Relaxed structures: Pb3CdS4

In Pb3CdS4, a fraction x of the S atoms was replaced by Te. Every composition used one cell of 8 atoms with 4 of these sites, and the atoms and the lattice relaxed.

Pb3CdS4 (Pmmm), relaxed in PBEsol (our DFT code):
{"group": "Pmmm", "cell": {"a": 4.065, "b": 5.818, "c": 8.187}, "sites": [["Cd", "1c", 0, 0, 0.5], ["Pb", "1a", 0, 0, 0], ["Pb", "2t", 0.5, 0.5, 0.2557], ["S", "1e", 0, 0.5, 0], ["S", "1g", 0, 0.5, 0.5], ["S", "2s", 0.5, 0, 0.274]]}

Pb3CdS4 (Pmmm), relaxed in AM05 (VASP):
{"group": "Pmmm", "cell": {"a": 4.076, "b": 5.83, "c": 8.198}, "sites": [["Cd", "1c", 0, 0, 0.5], ["Pb", "1a", 0, 0, 0], ["Pb", "2t", 0.5, 0.5, 0.2556], ["S", "1e", 0, 0.5, 0], ["S", "1g", 0, 0.5, 0.5], ["S", "2s", 0.5, 0, 0.2728]]}

Pb3CdS4 (Pmmm), relaxed in GAM (VASP):
{"group": "Pmmm", "cell": {"a": 4.22, "b": 6.046, "c": 8.489}, "sites": [["Cd", "1c", 0, 0, 0.5], ["Pb", "1a", 0, 0, 0], ["Pb", "2t", 0.5, 0.5, 0.2566], ["S", "1e", 0, 0.5, 0], ["S", "1g", 0, 0.5, 0.5], ["S", "2s", 0.5, 0, 0.2716]]}

Pb3CdS4 (Pmmm), relaxed in r2SCAN+rVV10+SOC (our DFT code):
{"group": "Pmmm", "cell": {"a": 4.078, "b": 5.842, "c": 8.236}, "sites": [["Cd", "1c", 0, 0, 0.5], ["Pb", "1a", 0, 0, 0], ["Pb", "2t", 0.5, 0.5, 0.2559], ["S", "1e", 0, 0.5, 0], ["S", "1g", 0, 0.5, 0.5], ["S", "2s", 0.5, 0, 0.2741]]}

Pb3CdS4 (Pmmm), relaxed in HSE06 (our DFT code):
{"group": "Pmmm", "cell": {"a": 4.108, "b": 5.892, "c": 8.271}, "sites": [["Cd", "1c", 0, 0, 0.5], ["Pb", "1a", 0, 0, 0], ["Pb", "2t", 0.5, 0.5, 0.2563], ["S", "1e", 0, 0.5, 0], ["S", "1g", 0, 0.5, 0.5], ["S", "2s", 0.5, 0, 0.2732]]}

Pb3CdTeS3 (Pmmm), unstable to distortion according to a learned potential, relaxed in PBEsol (our DFT code):
{"group": "Pmmm", "cell": {"a": 4.144, "b": 6.027, "c": 8.46}, "sites": [["Cd", "1c", 0, 0, 0.5], ["Pb", "1a", 0, 0, 0], ["Pb", "2t", 0.5, 0.5, 0.2758], ["S", "1g", 0, 0.5, 0.5], ["S", "2s", 0.5, 0, 0.2803], ["Te", "1e", 0, 0.5, 0]]}

Pb3CdTeS3 (Pmmm), unstable to distortion according to a learned potential, relaxed in r2SCAN+rVV10+SOC (our DFT code):
{"group": "Pmmm", "cell": {"a": 4.155, "b": 6.046, "c": 8.521}, "sites": [["Cd", "1c", 0, 0, 0.5], ["Pb", "1a", 0, 0, 0], ["Pb", "2t", 0.5, 0.5, 0.2763], ["S", "1g", 0, 0.5, 0.5], ["S", "2s", 0.5, 0, 0.2813], ["Te", "1e", 0, 0.5, 0]]}

Pb3CdTeS3 (Pmmm), unstable to distortion according to a learned potential, relaxed in HSE06 (our DFT code):
{"group": "Pmmm", "cell": {"a": 4.185, "b": 6.105, "c": 8.548}, "sites": [["Cd", "1c", 0, 0, 0.5], ["Pb", "1a", 0, 0, 0], ["Pb", "2t", 0.5, 0.5, 0.2762], ["S", "1g", 0, 0.5, 0.5], ["S", "2s", 0.5, 0, 0.2797], ["Te", "1e", 0, 0.5, 0]]}

Pb3CdTe2S2 (Pmmm), unstable to distortion according to a learned potential, relaxed in PBEsol (our DFT code):
{"group": "Pmmm", "cell": {"a": 4.34, "b": 6.032, "c": 8.699}, "sites": [["Cd", "1c", 0, 0, 0.5], ["Pb", "1a", 0, 0, 0], ["Pb", "2t", 0.5, 0.5, 0.2533], ["S", "2s", 0.5, 0, 0.2696], ["Te", "1e", 0, 0.5, 0], ["Te", "1g", 0, 0.5, 0.5]]}

Pb3CdTe2S2 (Pmmm), unstable to distortion according to a learned potential, relaxed in AM05 (VASP):
{"group": "Pmmm", "cell": {"a": 4.356, "b": 6.045, "c": 8.724}, "sites": [["Cd", "1c", 0, 0, 0.5], ["Pb", "1a", 0, 0, 0], ["Pb", "2t", 0.5, 0.5, 0.2531], ["S", "2s", 0.5, 0, 0.2677], ["Te", "1e", 0, 0.5, 0], ["Te", "1g", 0, 0.5, 0.5]]}

Pb3CdTe2S2 (Pmmm), unstable to distortion according to a learned potential, relaxed in GAM (VASP):
{"group": "Pmmm", "cell": {"a": 4.545, "b": 6.275, "c": 9.103}, "sites": [["Cd", "1c", 0, 0, 0.5], ["Pb", "1a", 0, 0, 0], ["Pb", "2t", 0.5, 0.5, 0.2534], ["S", "2s", 0.5, 0, 0.2645], ["Te", "1e", 0, 0.5, 0], ["Te", "1g", 0, 0.5, 0.5]]}

Pb3CdTe2S2 (Pmmm), unstable to distortion according to a learned potential, relaxed in r2SCAN+rVV10+SOC (our DFT code):
{"group": "Pmmm", "cell": {"a": 4.346, "b": 6.066, "c": 8.746}, "sites": [["Cd", "1c", 0, 0, 0.5], ["Pb", "1a", 0, 0, 0], ["Pb", "2t", 0.5, 0.5, 0.254], ["S", "2s", 0.5, 0, 0.2715], ["Te", "1e", 0, 0.5, 0], ["Te", "1g", 0, 0.5, 0.5]]}

Pb3CdTe2S2 (Pmmm), unstable to distortion according to a learned potential, relaxed in HSE06 (our DFT code):
{"group": "Pmmm", "cell": {"a": 4.385, "b": 6.103, "c": 8.791}, "sites": [["Cd", "1c", 0, 0, 0.5], ["Pb", "1a", 0, 0, 0], ["Pb", "2t", 0.5, 0.5, 0.2535], ["S", "2s", 0.5, 0, 0.2683], ["Te", "1e", 0, 0.5, 0], ["Te", "1g", 0, 0.5, 0.5]]}

Pb3CdTe3S (Pmmm), unstable to distortion according to a learned potential, relaxed in PBEsol (our DFT code):
{"group": "Pmmm", "cell": {"a": 4.325, "b": 6.358, "c": 8.739}, "sites": [["Cd", "1c", 0, 0, 0.5], ["Pb", "1a", 0, 0, 0], ["Pb", "2t", 0.5, 0.5, 0.2765], ["S", "1g", 0, 0.5, 0.5], ["Te", "1e", 0, 0.5, 0], ["Te", "2s", 0.5, 0, 0.2724]]}

Pb3CdTe3S (Pmmm), unstable to distortion according to a learned potential, relaxed in r2SCAN+rVV10+SOC (our DFT code):
{"group": "Pmmm", "cell": {"a": 4.347, "b": 6.382, "c": 8.804}, "sites": [["Cd", "1c", 0, 0, 0.5], ["Pb", "1a", 0, 0, 0], ["Pb", "2t", 0.5, 0.5, 0.2765], ["S", "1g", 0, 0.5, 0.5], ["Te", "1e", 0, 0.5, 0], ["Te", "2s", 0.5, 0, 0.2725]]}

Pb3CdTe3S (Pmmm), unstable to distortion according to a learned potential, relaxed in HSE06 (our DFT code):
{"group": "Pmmm", "cell": {"a": 4.363, "b": 6.443, "c": 8.844}, "sites": [["Cd", "1c", 0, 0, 0.5], ["Pb", "1a", 0, 0, 0], ["Pb", "2t", 0.5, 0.5, 0.2768], ["S", "1g", 0, 0.5, 0.5], ["Te", "1e", 0, 0.5, 0], ["Te", "2s", 0.5, 0, 0.2723]]}

Pb3CdTe4 (Pmmm), relaxed in PBEsol (our DFT code):
{"group": "Pmmm", "cell": {"a": 4.476, "b": 6.36, "c": 8.94}, "sites": [["Cd", "1c", 0, 0, 0.5], ["Pb", "1a", 0, 0, 0], ["Pb", "2t", 0.5, 0.5, 0.253], ["Te", "1e", 0, 0.5, 0], ["Te", "1g", 0, 0.5, 0.5], ["Te", "2s", 0.5, 0, 0.2688]]}

Pb3CdTe4 (Pmmm), relaxed in AM05 (VASP):
{"group": "Pmmm", "cell": {"a": 4.49, "b": 6.379, "c": 8.964}, "sites": [["Cd", "1c", 0, 0, 0.5], ["Pb", "1a", 0, 0, 0], ["Pb", "2t", 0.5, 0.5, 0.2531], ["Te", "1e", 0, 0.5, 0], ["Te", "1g", 0, 0.5, 0.5], ["Te", "2s", 0.5, 0, 0.2683]]}

Pb3CdTe4 (Pmmm), relaxed in r2SCAN+rVV10+SOC (our DFT code):
{"group": "Pmmm", "cell": {"a": 4.498, "b": 6.397, "c": 9.001}, "sites": [["Cd", "1c", 0, 0, 0.5], ["Pb", "1a", 0, 0, 0], ["Pb", "2t", 0.5, 0.5, 0.2533], ["Te", "1e", 0, 0.5, 0], ["Te", "1g", 0, 0.5, 0.5], ["Te", "2s", 0.5, 0, 0.2685]]}

Pb3CdTe4 (Pmmm), relaxed in HSE06 (our DFT code):
{"group": "Pmmm", "cell": {"a": 4.52, "b": 6.443, "c": 9.047}, "sites": [["Cd", "1c", 0, 0, 0.5], ["Pb", "1a", 0, 0, 0], ["Pb", "2t", 0.5, 0.5, 0.2535], ["Te", "1e", 0, 0.5, 0], ["Te", "1g", 0, 0.5, 0.5], ["Te", "2s", 0.5, 0, 0.2681]]}
